Relaxed structures: HgZn3S2Te2

In HgZn3S2Te2, a fraction x of the Zn atoms was replaced by Mg. Every composition used one cell of 16 atoms with 6 of these sites, and the atoms and the lattice relaxed.

HgZn3S2Te2 (P1), relaxed in PBEsol (VASP):
16
Lattice="-6.9013 2.0513 -0.0228 0.0002 8.2058 -0.0003 1.2313 -4.1026 -7.0478" pbc="T T T"
S -3.125 -2.052 -6.608
S -3.125 2.051 -6.609
Zn -0.854 -2.051 -6.202
Zn -0.854 2.052 -6.203
Te 0.062 0 -4.961
Te 0.062 4.103 -4.961
Zn -4.266 2.051 -4.413
Zn -4.266 6.154 -4.413
S -3.953 -0.001 -3.127
S -3.953 4.102 -3.127
Hg -1.467 0.001 -2.713
Hg -1.466 4.103 -2.713
Te -0.505 2.052 -1.175
Te -0.505 6.155 -1.175
Zn -4.813 4.103 -0.833
Zn -4.813 8.206 -0.833

HgMg2ZnS2Te2 (P1), relaxed in PBEsol (VASP):
16
Lattice="-7.137 2.1126 0.014 0.0004 8.4519 -0.0003 1.311 -4.2256 -7.1403" pbc="T T T"
S -3.324 -2.113 -6.762
S -3.324 2.113 -6.762
Mg -0.944 -2.115 -6.329
Mg -0.944 2.111 -6.329
Te 0.086 -0.002 -5.004
Te 0.086 4.224 -5.004
Mg -4.328 2.112 -4.372
Mg -4.327 6.338 -4.372
S -3.981 0 -3.018
S -3.981 4.226 -3.019
Hg -1.428 0.002 -2.721
Hg -1.428 4.228 -2.722
Te -0.473 2.114 -1.231
Te -0.473 6.34 -1.231
Zn -5.016 4.228 -0.86
Zn -5.016 8.454 -0.86

HgMg3S2Te2 (P1), relaxed in PBEsol (VASP):
16
Lattice="-7.1702 2.1491 0.0016 -0.0002 8.5956 0 1.305 -4.2979 -7.2577" pbc="T T T"
S -3.314 -2.149 -6.812
S -3.314 2.149 -6.812
Mg -0.928 -2.149 -6.368
Mg -0.928 2.149 -6.368
Te 0.082 0 -5.061
Te 0.082 4.298 -5.061
Mg -4.346 2.149 -4.483
Mg -4.346 6.447 -4.483
S -4.006 0 -3.195
S -4.007 4.298 -3.195
Hg -1.458 0.001 -2.773
Hg -1.458 4.299 -2.773
Te -0.589 2.15 -1.272
Te -0.589 6.447 -1.272
Mg -4.991 4.298 -0.876
Mg -4.991 8.595 -0.876
